Relaxed structures: SnMoS2Se2

Sheets with different numbers of (100) layers were taken from layered SnMoS2Se2, stacked as in the bulk. Indices refer to the conventional cell of the ordered crystal (Pm). Each sheet stands free in vacuum, and its atoms and in-plane lattice relaxed.

SnMoS2Se2 (Pm), relaxed in PBE+D3(BJ) (GPAW):
{"group": "Pm", "cell": {"a": 6.103, "b": 3.429, "c": 6.416, "beta": 110.33}, "sites": [["Mo", "1b", 0.0129, 0.5, 0.4882], ["S", "1b", 0.2671, 0.5, 0.2828], ["S", "1b", 0.7231, 0.5, 0.1151], ["Se", "1a", 0.2894, 0, 0.7356], ["Se", "1a", 0.7262, 0, 0.5452], ["Sn", "1a", 0.9855, 0, 0.0011]]}

SnMoS2Se2 (Pm), relaxed in r2SCAN+rVV10 (VASP):
{"group": "Pm", "cell": {"a": 6.397, "b": 3.437, "c": 6.412, "beta": 109.95}, "sites": [["Mo", "1b", 0.493, 0.5, 0.0206], ["S", "1b", 0.1197, 0.5, 0.734], ["S", "1b", 0.2696, 0.5, 0.2481], ["Se", "1a", 0.55, 0, 0.7448], ["Se", "1a", 0.7345, 0, 0.2823], ["Sn", "1a", 0.0011, 0, 0.9741]]}

A sheet of SnMoS2Se2 (Pm), 1 layer, relaxed in PBE+D3(BJ) (GPAW):
6
Lattice="3.382 0 0 0 6.3552 0 0 0 16.2399" pbc="T T F"
Se 0 2.288 6.501
S 1.691 5.086 6.585
Sn 0 0 8.152
Mo 1.691 3.26 8.151
S 1.691 5.085 9.718
Se 0 2.287 9.802

A sheet of SnMoS2Se2 (Pm), 1 layer, relaxed in r2SCAN+rVV10 (VASP):
6
Lattice="3.425 0 0 0 6.3171 0 0 0 16.2399" pbc="T T F"
Se 0 2.271 6.518
S 1.712 5.081 6.597
Mo 1.712 3.23 8.152
Sn 0 6.282 8.152
S 1.712 5.081 9.706
Se 0 2.271 9.785

A sheet of SnMoS2Se2 (Pm), 2 layers, relaxed in PBE+D3(BJ) (GPAW):
12
Lattice="3.4225 0 0 0 6.3512 0 0 0 21.9703" pbc="T T F"
Se 0 2.315 6.505
S 1.711 5.05 6.521
Sn 0 6.331 8.024
Mo 1.711 3.272 8.168
S 1.711 5.133 9.65
Se 0 2.296 9.769
Se 0 0.185 12.222
S 1.711 3.089 12.418
Mo 1.711 1.172 13.793
Sn 0 4.203 14.101
Se 0 0.236 15.48
S 1.711 2.889 15.549

A sheet of SnMoS2Se2 (Pm), 2 layers, relaxed in r2SCAN+rVV10 (VASP):
12
Lattice="3.4334 0 0 0 6.354 0 0 0 21.9703" pbc="T T F"
Se 0 2.314 6.384
S 1.717 5.103 6.417
Sn 0 6.343 7.929
Mo 1.717 3.287 8.026
S 1.717 5.157 9.525
Se 0 2.32 9.631
Se 0 0.212 12.321
S 1.717 3.121 12.569
Mo 1.717 1.145 13.902
Sn 0 4.149 14.25
Se 0 0.166 15.567
S 1.717 2.868 15.679
